Crystal record: Mg3Hg2ZnTe6 (P3m1)

Mg3Hg2ZnTe6 was derived from Cd3Hg2ZnTe6 (P3m1; itself made from CdTe by substitution) by replacing Cd by Mg.

The geometry is from PBE (GPAW, 550 eV cutoff) under symmetry constraints. Single-point runs followed with the hybrid HSE06 (our DFT code). Values from the machine-learned potential PET-MAD-S 1.6 follow a separate relaxation.

Computing times, on virtual CPUs of a shared Intel Xeon (Granite Rapids) server
Method | k-points | One run
PBE (GPAW) | 8×8×2 | 3.3 min on 8 CPUs
HSE06 (our DFT code) | 4×4×1 | not given
PET-MAD-S 1.6 | n/a | under 1 s on 1 CPU
One run is the wall time to compute the 12-atom cell from scratch, at fixed geometry with those k-points, plus any analysis of its bands, orbitals and charges, which differs between methods.

Spin-orbit coupling is left out of the properties listed below, though the crystal holds Hg and Te.

Trigonal, P3m1 (No. 156), with a = 4.589 Å, c = 22.570 Å
Zn 1b (1/3, 2/3, 0.0008)
Mg 1c (2/3, 1/3, 0.1610), 1c (2/3, 1/3, 0.5005), 1b (1/3, 2/3, 0.6669)
Te 1b (1/3, 2/3, 0.1199), 1c (2/3, 1/3, 0.2862), 1b (1/3, 2/3, 0.4597), 1c (2/3, 1/3, 0.6255), 1b (1/3, 2/3, 0.7921), 1c (2/3, 1/3, 0.9659)
Hg 1b (1/3, 2/3, 0.3328), 1c (2/3, 1/3, 0.8388)

Property | Method and value
Band gap (eV) | PBE gives 0.53, HSE06 gives 1.22
Formation energy (eV/atom) | PBE gives −0.565, PET-MAD-S 1.6 gives −0.696
Volume per atom (Å³) | PBE gives 34.30, PET-MAD-S 1.6 gives 33.51
Bulk modulus (GPa) | PET-MAD-S 1.6 gives 37
Harmonic-mean electron mass (m_e) | PBE gives 0.069
Harmonic-mean hole mass (m_e) | PBE gives 0.20

In PBE the gap is direct; the valence edge is mainly Te p. In our DFT code, PBE gives a band gap of 0.45 eV.

At 0 K, PET-MAD-S 1.6 finds no imaginary vibration in a supercell of 48 atoms.